Relaxed structures: LaNi2SnP

Films of LaNi2SnP with (100) faces were cut to different thicknesses. Each has the bulk's composition, and bare surfaces. Indices refer to the conventional cell of the ordered crystal (P4/nmm). The in-plane lattice was held at the bulk's, and all atoms relaxed.

LaNi2SnP (P4/nmm), relaxed in PBEsol:
{"group": "P4/nmm", "origin": 2, "cell": {"a": 4.258, "c": 9.674}, "sites": [["La", "2c", 0.25, 0.25, 0.7277], ["Ni", "2a", 0.25, 0.75, 0], ["Ni", "2c", 0.25, 0.25, 0.411], ["P", "2b", 0.25, 0.75, 0.5], ["Sn", "2c", 0.25, 0.25, 0.1384]]}

The (100) surface of LaNi2SnP (P4/nmm), 4.3 Å film, relaxed in r2SCAN:
10
Lattice="4.305 0 0 0 9.7625 0 0 0 15.1292" pbc="T T F"
Sn 0 1.449 6.298
P 2.152 4.888 6.292
La 0 6.97 6.591
Ni 0 4.062 6.688
Ni 2.152 0.372 7.066
Ni 0 9.39 8.064
Ni 2.152 5.7 8.441
La 2.152 2.792 8.538
P 0 4.874 8.837
Sn 2.152 8.314 8.831

The (100) surface of LaNi2SnP (P4/nmm), 4.3 Å film, relaxed in PBEsol:
10
Lattice="4.2584 0 0 0 9.673 0 0 0 15.1292" pbc="T T F"
Sn 0 1.454 6.281
P 2.129 4.848 6.299
La 0 6.921 6.621
Ni 0 4.033 6.68
Ni 2.129 0.353 7.057
Ni 0 9.32 8.072
Ni 2.129 5.64 8.449
La 2.129 2.752 8.508
P 0 4.825 8.83
Sn 2.129 8.219 8.848

The (100) surface of LaNi2SnP (P4/nmm), 6.4 Å film, relaxed in r2SCAN:
15
Lattice="4.305 0 0 0 9.7625 0 0 0 17.2583" pbc="T T F"
P 2.152 4.919 6.346
Sn 0 1.323 6.452
La 0 7.021 6.479
Ni 0 4.073 6.631
Ni 2.152 0.241 7.083
La 2.152 2.7 8.629
P 0 4.888 8.629
Ni 2.152 5.623 8.629
Sn 2.152 8.137 8.629
Ni 0 9.658 8.629
Ni 2.152 0.241 10.176
Ni 0 4.073 10.627
Sn 0 1.323 10.806
La 0 7.021 10.779
P 2.152 4.919 10.913

The (100) surface of LaNi2SnP (P4/nmm), 6.4 Å film, relaxed in PBEsol:
15
Lattice="4.2584 0 0 0 9.673 0 0 0 17.2583" pbc="T T F"
P 2.129 4.862 6.383
Sn 0 1.344 6.454
La 0 6.956 6.511
Ni 0 4.015 6.631
Ni 2.129 0.243 7.098
La 2.129 2.672 8.629
P 0 4.842 8.629
Ni 2.129 5.579 8.629
Sn 2.129 8.052 8.629
Ni 0 9.569 8.629
Ni 2.129 0.243 10.161
Ni 0 4.015 10.627
La 0 6.956 10.748
Sn 0 1.344 10.805
P 2.129 4.862 10.875

The (100) surface of LaNi2SnP (P4/nmm), 8.5 Å film, relaxed in r2SCAN:
20
Lattice="4.305 0 0 0 9.7625 0 0 0 19.3875" pbc="T T F"
Sn 0 1.495 6.132
P 2.152 5.105 6.398
La 0 7.191 6.646
Ni 0 4.217 6.69
Ni 2.152 0.307 6.823
Ni 0 0.015 8.203
La 2.152 2.683 8.398
Ni 2.152 5.813 8.636
P 0 4.987 8.738
Sn 2.152 8.562 8.867
Sn 0 1.201 10.521
P 2.152 4.776 10.65
Ni 0 3.95 10.752
La 0 7.079 10.99
Ni 2.152 9.748 11.185
Ni 0 9.456 12.564
La 2.152 2.572 12.741
Ni 2.152 5.545 12.698
P 0 4.657 12.989
Sn 2.152 8.267 13.256

The (100) surface of LaNi2SnP (P4/nmm), 8.5 Å film, relaxed in PBEsol:
20
Lattice="4.2584 0 0 0 9.673 0 0 0 19.3875" pbc="T T F"
Sn 0 1.538 6.133
P 2.129 5.06 6.444
Ni 0 4.175 6.702
La 0 7.135 6.691
Ni 2.129 0.313 6.835
Ni 0 0.029 8.182
La 2.129 2.667 8.412
Ni 2.129 5.798 8.651
P 0 4.945 8.753
Sn 2.129 8.489 8.893
Sn 0 1.184 10.495
P 2.129 4.728 10.635
Ni 0 3.875 10.737
La 0 7.006 10.975
Ni 2.129 9.644 11.206
Ni 0 9.36 12.553
La 2.129 2.538 12.696
Ni 2.129 5.498 12.686
P 0 4.613 12.943
Sn 2.129 8.135 13.254

The (100) surface of LaNi2SnP (P4/nmm), 10.6 Å film, relaxed in r2SCAN:
25
Lattice="4.305 0 0 0 9.7625 0 0 0 21.5166" pbc="T T F"
Sn 0 1.344 6.262
P 2.152 4.946 6.382
La 0 7.047 6.53
Ni 0 4.085 6.684
Ni 2.152 0.21 6.816
La 2.152 2.612 8.501
Ni 0 9.746 8.497
Ni 2.152 5.704 8.611
P 0 4.895 8.707
Sn 2.152 8.362 8.672
Sn 0 1.274 10.758
Ni 0 3.958 10.758
P 2.152 4.785 10.758
La 0 7.08 10.758
Ni 2.152 9.738 10.758
P 0 4.895 12.809
Sn 2.152 8.362 12.845
Ni 2.152 5.704 12.905
La 2.152 2.612 13.015
Ni 0 9.746 13.02
Ni 2.152 0.21 14.701
Ni 0 4.085 14.833
La 0 7.047 14.986
P 2.152 4.946 15.134
Sn 0 1.344 15.255

The (100) surface of LaNi2SnP (P4/nmm), 10.6 Å film, relaxed in PBEsol:
25
Lattice="4.2584 0 0 0 9.673 0 0 0 21.5166" pbc="T T F"
Sn 0 1.37 6.29
P 2.129 4.886 6.435
La 0 6.979 6.584
Ni 0 4.029 6.703
Ni 2.129 0.212 6.86
La 2.129 2.589 8.535
Ni 0 9.662 8.508
Ni 2.129 5.668 8.632
P 0 4.846 8.727
Sn 2.129 8.267 8.699
Sn 0 1.275 10.758
Ni 0 3.897 10.758
P 2.129 4.743 10.758
La 0 7.009 10.758
Ni 2.129 9.651 10.758
P 0 4.846 12.789
Sn 2.129 8.267 12.818
Ni 2.129 5.668 12.884
La 2.129 2.589 12.982
Ni 0 9.662 13.008
Ni 2.129 0.212 14.657
Ni 0 4.029 14.814
La 0 6.979 14.932
P 2.129 4.886 15.081
Sn 0 1.37 15.227
